Relaxed structures: PtS

Biaxial strain was applied to PtS in the (100) plane. Positive strain is tensile. The atoms and the rest of the lattice relaxed, so that the only stress is the imposed one.

PtS (P42/mmc), +0.5% biaxial strain in the (100) plane, relaxed in PBEsol (VASP):
{"group": "Pmmm", "cell": {"a": 3.456, "b": 3.49, "c": 6.1}, "sites": [["Pt", "1d", 0.5, 0, 0.5], ["Pt", "1e", 0, 0.5, 0], ["S", "2q", 0, 0, 0.249]]}

PtS (P42/mmc), +1% biaxial strain in the (100) plane, relaxed in PBEsol (VASP):
{"group": "Pmmm", "cell": {"a": 3.439, "b": 3.508, "c": 6.13}, "sites": [["Pt", "1d", 0.5, 0, 0.5], ["Pt", "1e", 0, 0.5, 0], ["S", "2q", 0, 0, 0.248]]}

PtS (P42/mmc), +1.5% biaxial strain in the (100) plane, other dimensions held, relaxed in PBEsol (VASP):
{"group": "Pmmm", "cell": {"a": 3.473, "b": 3.525, "c": 6.161}, "sites": [["Pt", "1d", 0.5, 0, 0.5], ["Pt", "1e", 0, 0.5, 0], ["S", "2q", 0, 0, 0.2486]]}
